Computed properties of Mg4NiCu2 (R-3m)

The starting structure is a calculated one from the Alexandria database (agm006008976).

The geometry is from r2SCAN (our DFT code, 500 eV cutoff) under symmetry constraints. Values from PBEsol (our DFT code) and the machine-learned potential SevenNet-l3i5 follow a separate relaxation.

Computing times, on virtual CPUs of a shared AMD EPYC server
Method | k-points | One run
r2SCAN (our DFT code) | 10×10×10 | 74 s on 1 CPU
r2SCAN (VASP) | 10×10×10 | not given
PBEsol (our DFT code) | 10×10×10 | 46 s on 1 CPU
r2SCAN (our DFT code, second run) | 10×10×10 | 45 s on 1 CPU
OFR2 (VASP) | 10×10×10 | not given
HSE06 (our DFT code) | 10×10×10 | 48 s on 16 CPUs
HISS (our DFT code) | 10×10×10 | 43 s on 16 CPUs
SevenNet-l3i5 | n/a | under 1 s on 1 CPU
One run is the wall time to compute the 7-atom cell from scratch, at fixed geometry with those k-points, plus any analysis of its bands, orbitals and charges, which differs between methods.

The properties listed below are for a state with no moment on Ni. The density of states is a broadened average over interpolated bands, and can be 20% or more from the value at the Fermi level itself.

The crystal is trigonal (R-3m). Its primitive cell in extended XYZ format, in Å:
7
Lattice="2.1774 3.7714 0 -2.1774 3.7714 0 0 -2.5142 7.0616" pbc="T T T"
Mg 0 0 2.684
Mg 0 5.028 4.378
Mg 0 2.514 0.945
Mg 0 2.514 6.117
Ni 0 0 0
Cu 0 0 5.438
Cu 0 5.028 1.624

Property | Method and value
Formation energy (eV/atom) | r2SCAN gives −0.033, PBEsol gives −0.039, SevenNet-l3i5 gives −0.064
Volume per atom (Å³) | r2SCAN gives 16.57, PBEsol gives 16.40, SevenNet-l3i5 gives 17.11
Bulk modulus (GPa) | PBEsol gives 66, SevenNet-l3i5 gives 61
Density of states at E_F (states/eV per atom) | r2SCAN gives 0.39, PBEsol gives 0.42
Shear modulus (GPa) | PBEsol gives 27, SevenNet-l3i5 gives 19
Debye temperature from elasticity (K) | PBEsol gives 339, SevenNet-l3i5 gives 289
Highest phonon at Γ (cm⁻¹) | PBEsol gives 299, SevenNet-l3i5 gives 263

It has no band gap in r2SCAN. It has none in HSE06 or HISS either. The force field EAM has no result, as it relaxes the crystal to another structure.

At 0 K, PBEsol finds no imaginary vibration at the zone centre.